Computed properties of Rb2Pt3Se2S2 (Fmm2)

Rb2Pt3Se2S2 was built from Rb2Pt3S4 (Fmmm) by making a 1 + 1 superlattice of S and Se (001) planes.

The geometry is from r2SCAN (VASP, 450 eV cutoff) under symmetry constraints. Single-point runs followed with G0W0@PBE (VASP). Values from PBEsol (VASP) follow a separate relaxation.

Computing times, on virtual CPUs of a shared Intel Xeon server
Method | k-points | One run
r2SCAN (VASP) | 5×5×5 | not given
r2SCAN (GPAW) | 5×5×5 | 7.5 min on 8 CPUs
PBEsol (VASP) | 5×5×5 | not given
MS2 (GPAW) | 5×5×5 | 8.4 min on 8 CPUs
HSE06@PBE (GPAW) | 3×3×3 | 3.5 min on 4 CPUs
G0W0@PBE (VASP) | 2×2×2 | not given
One run is the wall time to compute the 9-atom cell from scratch, at fixed geometry with those k-points, plus any analysis of its bands, orbitals and charges, which differs between methods.

The G0W0@PBE k-mesh misses a band edge, which was reached by a step of 0.33 eV along the r2SCAN bands. Spin-orbit coupling is left out of the properties listed below, though the crystal holds Pt. The formation energy's elemental references include the S8 molecule.

data_Rb2Pt3Se2S2
_symmetry_space_group_name_H-M 'Fmm2'
_symmetry_Int_Tables_number 42
_cell_length_a 6.496
_cell_length_b 11.122
_cell_length_c 13.238
_cell_angle_alpha 90
_cell_angle_beta 90
_cell_angle_gamma 90
loop_
_atom_site_label
_atom_site_fract_x
_atom_site_fract_y
_atom_site_fract_z
Se1 0 0.1675 0.1177
S1 0 0.333 0.3855
Rb1 0 0 0.6533
Rb2 0 0 0.3568
Pt1 0.25 0.25 0.4944
Pt2 0 0 0.9947

Property | r2SCAN | G0W0@PBE | PBEsol
Band gap (eV) | 1.41 | 2.09 | 1.11
Formation energy (eV/atom) | −0.827 | n/a | −0.692
Volume per atom (Å³) | 26.56 | n/a | 25.73
Harmonic-mean electron mass (m_e) | 0.776 | n/a | n/a
Harmonic-mean hole mass (m_e) | 0.92 | n/a | 0.83

In r2SCAN the gap is indirect; the conduction edge is mainly Pt d.

At 0 K, PBEsol finds no imaginary vibration at the zone centre.